Relaxed structures: Sc3IrZn2

The Ir and Zn atoms of Sc3IrZn2 were arranged in different patterns on the sites that they share. All patterns used one cell of 12 atoms with 6 of these sites, and the atoms and the lattice relaxed.

Sc3IrZn2 (P4/mmm), relaxed in r2SCAN (VASP):
{"group": "P4/mmm", "cell": {"a": 3.28, "c": 9.958}, "sites": [["Ir", "1d", 0.5, 0.5, 0.5], ["Sc", "1a", 0, 0, 0], ["Sc", "2g", 0, 0, 0.3422], ["Zn", "2h", 0.5, 0.5, 0.1691]]}

Sc3IrZn2 (I4/mmm), I4/mmm order with 67% unlike pairs, relaxed in PBEsol (VASP):
{"group": "I4/mmm", "cell": {"a": 4.614, "c": 19.473}, "sites": [["Ir", "4e", 0, 0, 0.332], ["Sc", "4d", 0, 0.5, 0.25], ["Sc", "8g", 0, 0.5, 0.0866], ["Zn", "2a", 0, 0, 0], ["Zn", "2b", 0, 0, 0.5], ["Zn", "4e", 0, 0, 0.1672]]}

Sc3IrZn2 (I4/mmm), I4/mmm order with 56% unlike pairs, relaxed in r2SCAN (VASP):
{"group": "I4/mmm", "cell": {"a": 4.648, "c": 19.718}, "sites": [["Ir", "4e", 0, 0, 0.416], ["Sc", "4c", 0, 0.5, 0], ["Sc", "8g", 0, 0.5, 0.163], ["Zn", "4e", 0, 0, 0.0809], ["Zn", "4e", 0, 0, 0.2501]]}

Sc3IrZn2 (I4/mmm), I4/mmm order with 56% unlike pairs, relaxed in PBEsol (VASP):
{"group": "I4/mmm", "cell": {"a": 4.611, "c": 19.496}, "sites": [["Ir", "4e", 0, 0, 0.4162], ["Sc", "4c", 0, 0.5, 0], ["Sc", "8g", 0, 0.5, 0.1632], ["Zn", "4e", 0, 0, 0.0811], ["Zn", "4e", 0, 0, 0.2501]]}
